Mg2Hg2STe3 (Pm)

This crystal was modelled from Zn4STe3 (R3m; itself made from ZnTe by substitution) by replacing Zn by Mg, then replacing 50% of the Mg by Hg in an ordered pattern.

The geometry is from PBEsol (VASP, 450 eV cutoff) under symmetry constraints. Single-point runs followed with the hybrid HSE06 (VASP). Values from the machine-learned potential PET-OMat-S follow a separate relaxation.

Computing times, on virtual CPUs of a shared Intel Xeon server
Method | k-points | One run
PBEsol (VASP) | 6×3×2 | 4.2 min on 2 CPUs
r2SCAN (VASP) | 6×3×2 | 3.5 min on 4 CPUs
r2SCAN0 (VASP) | 3×2×1 | 4.5 min on 4 CPUs
HSE06 (VASP) | 3×2×1 | 4.5 min on 4 CPUs
PET-OMat-S | n/a | under 1 s on 1 CPU
One run is the wall time to compute the 16-atom cell from scratch, at fixed geometry with those k-points, plus any analysis of its bands, orbitals and charges, which differs between methods.

Spin-orbit coupling is left out of the properties listed below, though the crystal holds Hg and Te. The formation energy's elemental references include the S8 molecule.

The crystal is monoclinic (Pm). Its primitive cell in POSCAR format:
Mg2Hg2STe3
1.0
4.4805 0 0
0 -7.6555 0.0793
0 2.7022 -14.6049
S Mg Hg Te
2 4 4 6
Direct
0.5 0.0707 0.6848
0 0.555 0.6835
0.5 0.874 0.1184
0.5 0.6251 0.3791
0.5 0.3869 0.6501
0.5 0.1126 0.8502
0 0.3688 0.118
0 0.1395 0.3828
0 0.8768 0.6368
0 0.6124 0.8604
0 0.058 0.1903
0.5 0.567 0.1888
0 0.8157 0.4455
0.5 0.329 0.4574
0 0.295 0.9256
0.5 0.8136 0.9282

Property | PBEsol | HSE06 | PET-OMat-S
Band gap (eV) | 0.16 | 0.97 | n/a
Formation energy (eV/atom) | −0.513 | n/a | −0.538
Volume per atom (Å³) | 31.25 | n/a | 32.80
Bulk modulus (GPa) | n/a | n/a | 36

The PBEsol gap is so narrow that the bands may be crossed or inverted. r2SCAN0 typically makes a semiconductor's gap 0.7 eV too wide. The hybrid r2SCAN0 in the program VASP disagrees on the band gap, giving 1.82 eV.

At 0 K, PET-OMat-S finds no imaginary vibration in a supercell of 64 atoms. Its PBEsol energy of mixing from Mg4STe3 and Hg4STe3 in the R3m structure is +11 meV/atom.